Computed properties of La4CSeS2 (P2/m)

This crystal was modelled from Y4CSeS2 (P2/m) by replacing Y by La.

How was it computed?
Structure relaxed by r2SCAN in our DFT code. Relaxed separately: PBEsol (our DFT code).

Computing times, on virtual CPUs of a shared AMD EPYC server
Method | k-points | One run
r2SCAN (our DFT code) | 6×10×6 | 2.7 min on 1 CPU
PBEsol (our DFT code) | 6×10×6 | 1.8 min on 1 CPU
MS-PBEl (VASP) | 6×10×6 | not given
LAK (VASP) | 6×10×6 | not given
HISS (our DFT code) | 5×8×5 | 62 s on 6 CPUs
HSE06 (our DFT code) | 5×8×5 | 59 s on 6 CPUs
One run is the wall time to compute the 8-atom cell from scratch, at fixed geometry with those k-points, plus any analysis of its bands, orbitals and charges, which differs between methods.

The formation energy's elemental references include diamond-cubic C and the S8 molecule. The resistivity is only the part that phonons cause in a perfect, ordered crystal, by the Boltzmann equation with harmonic phonons and no thermal expansion. In tests, half of 74 compounds measured 1.1 to 2 times r2SCAN's value, or 1.2 to 2.1 times PBEsol's, in part from their defects. A quarter measured more, carbides often several times as much, and a few about a third less than was computed. The mean over directions is the inverse of the mean conductivity, and is near a polycrystal's value.

What does the calculation predict?
Method | Formation energy (eV/atom) | Volume per atom (Å³) | Resistivity from phonons at 300 K (mean over directions), in μΩ cm | Bulk modulus (GPa)
r2SCAN | −1.862 | 25.41 | 64.3 | n/a
PBEsol | −1.622 | 24.36 | 54.0 | 87

It has no band gap in r2SCAN, and the states at the Fermi level are mainly La d. It has none in HISS or HSE06 either.

What is known of its stability?
At 0 K, r2SCAN finds no imaginary vibration in a supercell of 128 atoms.

Where are the atoms?
The crystal is monoclinic (P2/m). Its primitive cell in JSON:
{"lattice_angstrom": [[7.166, 0.0, 0.0081], [0.0, 4.1116, 0.0], [-2.38, 0.0, 6.896]], "species": ["C", "S", "S", "Se", "La", "La", "La", "La"], "fractional": [[0.0, 0.0, 0.0], [0.5, 0.5, 0.0], [0.5, 0.0, 0.5], [0.0, 0.5, 0.5], [0.2405, 0.0, 0.7743], [0.7595, 0.0, 0.2257], [0.2265, 0.5, 0.2204], [0.7735, 0.5, 0.7796]]}